Relaxed structures: Ta3Au

The amount of Zn in Ta3Au was varied, by putting it in place of one Au atom in cells of 32 and 16 atoms. In each cell the atoms and the lattice relaxed.

Zn substituting for Au in Ta3Au (Pm-3n), 12.5% Zn, relaxed in PBEsol (Quantum ESPRESSO):
{"group": "Im-3", "cell": {"a": 10.333}, "sites": [["Au", "6b", 0, 0, 0.5], ["Au", "8c", 0.25, 0.25, 0.25], ["Ta", "24g", 0, 0.1262, 0.2426], ["Ta", "24g", 0, 0.3758, 0.2541], ["Zn", "2a", 0, 0, 0]]}

Zn substituting for Au in Ta3Au (Pm-3n), 25% Zn, relaxed in PBEsol (Quantum ESPRESSO):
{"group": "Fm-3", "cell": {"a": 10.324}, "sites": [["Au", "4a", 0, 0, 0], ["Au", "8c", 0.25, 0.25, 0.25], ["Ta", "48h", 0, 0.2396, 0.3748], ["Zn", "4b", 0, 0, 0.5]]}
